Computed properties of Li2BiSbO6 (R3)

This crystal was built from Li2TaNbO6 (R3; itself made from LiTaO3 by substitution) by replacing Ta by Bi, then replacing Nb by Sb.

How was it computed?
The geometry is from PBEsol (VASP, 520 eV cutoff) under symmetry constraints. Single-point runs followed with G0W0@PBE (VASP). Values from the machine-learned potential PET-MAD-S 1.6+D3(BJ) follow a separate relaxation.

Computing times, on virtual CPUs of a shared server
Method | k-points | One run
PBEsol (VASP) | 6×6×6 | not given
r2SCAN (GPAW) | 6×6×6 | 7.4 min on 4 CPUs
PBE0 (VASP) | 3×3×3 | not given
G0W0@PBE (VASP) | 3×3×3 | not given
PET-MAD-S 1.6+D3(BJ) | n/a | under 1 s on 1 CPU
One run is the wall time to compute the 10-atom cell from scratch, at fixed geometry with those k-points, plus any analysis of its bands, orbitals and charges, which differs between methods.

The G0W0@PBE k-mesh misses a band edge, which was reached by a step of 0.08 eV along the PBEsol bands. Spin-orbit coupling is left out of the properties listed below, though the crystal holds Bi.

Where are the atoms?
The crystal is trigonal (R3). Its primitive cell in POSCAR format:
Li2BiSbO6
1.0
-4.6428 -1.5101 2.6155
-4.6428 3.0201 0
-4.6428 -1.5101 -2.6155
Li O Sb Bi
2 6 1 1
Direct
0.7163 0.7163 0.7163
0.2125 0.2125 0.2125
0.7791 0.4059 0.1174
0.8927 0.2988 0.5974
0.5974 0.8927 0.2988
0.2988 0.5974 0.8927
0.4059 0.1174 0.7791
0.1174 0.7791 0.4059
0.5029 0.5029 0.5029
0.0006 0.0006 0.0006

What is known of its stability?
At 0 K, PET-MAD-S 1.6+D3(BJ) finds no imaginary vibration in a supercell of 80 atoms.

What does the calculation predict?
Property | Method and value
Band gap (eV) | PBEsol gives 1.13, G0W0@PBE gives 2.20
Formation energy (eV/atom) | PBEsol gives −1.539
Volume per atom (Å³) | PBEsol gives 11.00, PET-MAD-S 1.6+D3(BJ) gives 10.75
Bulk modulus (GPa) | PET-MAD-S 1.6+D3(BJ) gives 130

In PBEsol the gap is indirect; the valence edge is mainly O p; the conduction edge is mainly O p. The hybrid PBE0 in the program VASP disagrees on the band gap, giving 3.04 eV.